Relaxed structures: YNi3Cu9

In YNi3Cu9, one Cu atom in 18 (next to 10 Cu, 3 Ni and 1 Y) was replaced by Mn or Pt. All runs used one cell of 26 atoms, in which the atoms and the lattice relaxed.

YNi3Cu9 (P-1), relaxed in r2SCAN+rVV10:
{"group": "P-1", "cell": {"a": 4.743, "b": 6.27, "c": 6.29, "alpha": 82.12, "beta": 67.86, "gamma": 68.67}, "sites": [["Cu", "1e", 0.5, 0.5, 0], ["Cu", "2i", 0.0108, 0.3515, 0.6447], ["Cu", "2i", 0.2767, 0.2227, 0.2241], ["Cu", "2i", 0.3442, 0.6485, 0.6447], ["Cu", "2i", 0.4992, 0.7772, 0.2241], ["Ni", "1b", 0, 0, 0.5], ["Ni", "1c", 0, 0.5, 0], ["Ni", "1f", 0.5, 0, 0.5], ["Y", "1a", 0, 0, 0]]}

Mn substituting for Cu (next to 10 Cu, 3 Ni and 1 Y) in YNi3Cu9 (P-1), 1 in 18, spin-polarized, relaxed in r2SCAN:
26
Lattice="2.3828 -5.8675 -0.0111 2.4745 0.0135 5.8907 -7.0643 0.0104 5.8842" pbc="T T T"
Ni 1.189 -2.937 0.003
Mn 2.366 -3.739 2.085
Cu -0.022 -2.08 2.061
Ni 1.24 -5.853 2.918
Cu -3.527 0.001 2.948
Cu 0.086 -3.772 3.819
Cu -2.279 -2.092 3.801
Cu 2.454 -4.555 4.593
Cu -2.318 -4.545 4.565
Cu -4.689 -1.32 4.565
Cu 0.06 -1.312 4.564
Ni -3.483 -2.93 5.885
Ni -1.108 -2.92 5.881
Ni 1.275 -2.919 5.879
Y -2.292 0 5.874
Y 2.472 -0.013 5.865
Cu -2.26 -4.536 7.194
Cu 2.466 -4.538 7.192
Cu -4.655 -1.26 7.166
Cu 0.107 -1.304 7.199
Cu 0.075 -3.773 7.942
Cu -2.303 -2.065 7.955
Cu -5.817 0.003 8.835
Ni -3.434 0.017 8.833
Cu -2.199 -3.765 9.703
Cu -4.565 -2.037 9.737

Mn substituting for Cu (next to 10 Cu, 3 Ni and 1 Y) in YNi3Cu9 (P-1), 1 in 18, spin-polarized, relaxed in PBEsol:
26
Lattice="2.3749 -5.8326 -0.0122 2.4617 0.0128 5.8491 -7.0358 0.0136 5.8459" pbc="T T T"
Ni 1.188 -2.924 0.011
Mn 2.353 -3.738 2.043
Cu -0.011 -2.063 2.05
Ni 1.243 -5.805 2.891
Cu -3.51 0.004 2.934
Cu 0.094 -3.748 3.792
Cu -2.273 -2.071 3.779
Cu -2.308 -4.519 4.541
Cu -4.673 -1.305 4.545
Cu 0.057 -1.293 4.538
Cu 2.445 -4.523 4.555
Ni -1.105 -2.9 5.841
Ni 1.27 -2.898 5.839
Y -2.286 0.003 5.835
Y 2.46 -0.015 5.824
Ni -3.474 -2.914 5.856
Cu -2.257 -4.51 7.144
Cu 2.456 -4.515 7.137
Cu -4.638 -1.257 7.126
Cu 0.106 -1.288 7.147
Cu 0.077 -3.752 7.886
Cu -2.297 -2.05 7.902
Cu -5.796 0.015 8.775
Ni -3.422 0.019 8.775
Cu -2.196 -3.741 9.639
Cu -4.556 -2.04 9.647

Mn substituting for Cu (next to 10 Cu, 3 Ni and 1 Y) in YNi3Cu9 (P-1), 1 in 18, spin-polarized, relaxed in r2SCAN+rVV10:
26
Lattice="2.3729 -5.8441 -0.0114 2.4617 0.0129 5.8658 -7.0359 0.0104 5.8627" pbc="T T T"
Ni 1.184 -2.925 0.003
Mn 2.357 -3.725 2.076
Cu -0.02 -2.072 2.054
Ni 1.234 -5.83 2.907
Cu -3.512 0.001 2.937
Cu 0.082 -3.757 3.802
Cu -2.273 -2.084 3.785
Cu -2.309 -4.529 4.55
Cu -4.671 -1.313 4.55
Cu 0.058 -1.305 4.547
Cu 2.442 -4.539 4.576
Y 2.459 -0.013 5.841
Ni -3.47 -2.918 5.862
Ni -1.105 -2.909 5.857
Ni 1.267 -2.908 5.855
Y -2.285 0.001 5.851
Cu -4.638 -1.254 7.138
Cu -2.253 -4.52 7.165
Cu 2.453 -4.523 7.16
Cu 0.104 -1.296 7.168
Cu 0.075 -3.758 7.912
Cu -2.292 -2.058 7.926
Cu -5.795 0.003 8.801
Ni -3.423 0.016 8.798
Cu -2.194 -3.75 9.663
Cu -4.553 -2.03 9.697

Pt substituting for Cu (next to 10 Cu, 3 Ni and 1 Y) in YNi3Cu9 (P-1), 1 in 18, relaxed in r2SCAN:
26
Lattice="2.3865 -5.8706 0.01 2.4726 -0.01 5.8849 -7.0769 -0.0113 5.886" pbc="T T T"
Y 2.388 -5.863 0.026
Pt 2.383 -3.806 2.054
Cu -0.021 -2.098 2.082
Ni -1.16 -0.032 2.969
Cu 1.252 -0.025 2.971
Cu 0.093 -3.801 3.829
Cu -2.285 -2.1 3.812
Cu -2.321 -4.553 4.565
Cu 2.452 -4.57 4.611
Cu -4.712 -1.315 4.566
Cu 0.068 -1.335 4.587
Ni -1.106 -2.952 5.885
Ni 1.272 -2.951 5.899
Ni -3.484 -2.92 5.858
Y -2.301 -0.025 5.868
Cu -2.265 -4.574 7.193
Cu 2.464 -4.583 7.197
Cu -4.66 -1.291 7.181
Cu 0.101 -1.345 7.209
Cu 0.069 -3.811 7.946
Cu -2.312 -2.098 7.947
Ni -1.061 -5.877 8.834
Cu -1.068 -0.023 8.824
Cu -2.212 -3.796 9.704
Cu -4.592 -2.055 9.753
Ni -3.425 -2.924 11.768

Pt substituting for Cu (next to 10 Cu, 3 Ni and 1 Y) in YNi3Cu9 (P-1), 1 in 18, relaxed in PBEsol:
26
Lattice="2.3776 -5.8415 0.0079 2.4612 -0.0087 5.8549 -7.052 -0.0098 5.8593" pbc="T T T"
Y 2.379 -5.83 0.026
Pt 2.375 -3.783 2.048
Cu -0.014 -2.085 2.069
Ni -1.156 -0.032 2.953
Cu 1.245 -0.023 2.954
Cu 0.091 -3.783 3.81
Cu -2.281 -2.087 3.795
Cu -2.314 -4.536 4.547
Cu -4.696 -1.302 4.55
Cu 2.441 -4.553 4.591
Cu 0.066 -1.321 4.57
Ni -3.474 -2.907 5.83
Y -2.294 -0.024 5.84
Ni -1.104 -2.937 5.855
Ni 1.266 -2.936 5.869
Cu -4.645 -1.278 7.14
Cu -2.261 -4.555 7.151
Cu 2.456 -4.564 7.155
Cu 0.099 -1.332 7.168
Cu 0.069 -3.794 7.904
Cu -2.306 -2.085 7.906
Ni -1.06 -5.846 8.788
Cu -1.067 -0.022 8.781
Cu -2.212 -3.778 9.656
Cu -4.583 -2.037 9.71
Ni -3.416 -2.91 11.71

Pt substituting for Cu (next to 10 Cu, 3 Ni and 1 Y) in YNi3Cu9 (P-1), 1 in 18, relaxed in r2SCAN+rVV10:
26
Lattice="2.3757 -5.8477 0.0087 2.4589 -0.0097 5.8606 -7.0479 -0.0113 5.866" pbc="T T T"
Y 2.377 -5.84 0.025
Pt 2.374 -3.788 2.049
Cu -0.018 -2.09 2.075
Ni -1.156 -0.032 2.958
Cu 1.245 -0.025 2.959
Cu 0.087 -3.785 3.812
Cu -2.28 -2.093 3.796
Cu 2.44 -4.555 4.595
Cu -2.313 -4.538 4.55
Cu -4.693 -1.308 4.552
Cu 0.065 -1.328 4.571
Ni -3.472 -2.909 5.836
Y -2.293 -0.025 5.846
Ni -1.104 -2.941 5.862
Ni 1.264 -2.94 5.875
Cu -2.257 -4.559 7.163
Cu 2.45 -4.567 7.165
Cu -4.643 -1.283 7.151
Cu 0.098 -1.337 7.179
Cu 0.068 -3.796 7.916
Cu -2.302 -2.091 7.918
Ni -1.06 -5.854 8.799
Cu -1.067 -0.023 8.79
Cu -2.21 -3.781 9.665
Cu -4.579 -2.045 9.717
Ni -3.415 -2.913 11.723

Pt substituting for Cu (next to 10 Cu, 3 Ni and 1 Y) in YNi3Cu9 (P-1), 1 in 18, relaxed in HSE06:
26
Lattice="2.4188 -5.9097 0.0142 2.5094 -0.0127 5.9534 -7.1526 -0.0074 5.942" pbc="T T T"
Y 2.42 -5.89 0.046
Pt 2.413 -3.845 2.06
Cu -0.015 -2.116 2.1
Ni -1.169 -0.031 3.001
Cu 1.269 -0.022 3.002
Cu 0.123 -3.823 3.88
Cu -2.301 -2.112 3.858
Cu -2.34 -4.584 4.622
Cu -4.767 -1.309 4.625
Cu 2.491 -4.596 4.66
Cu 0.079 -1.334 4.651
Ni -1.11 -2.969 5.95
Ni -3.519 -2.935 5.918
Y -2.32 -0.031 5.924
Ni 1.297 -2.973 5.972
Cu -2.285 -4.607 7.262
Cu 2.512 -4.621 7.273
Cu 0.113 -1.351 7.285
Cu -4.703 -1.303 7.256
Cu 0.077 -3.841 8.023
Cu -2.347 -2.114 8.025
Ni -1.058 -5.912 8.932
Cu -1.07 -0.024 8.922
Cu -2.222 -3.82 9.815
Cu -4.628 -2.075 9.854
Ni -3.446 -2.944 11.899
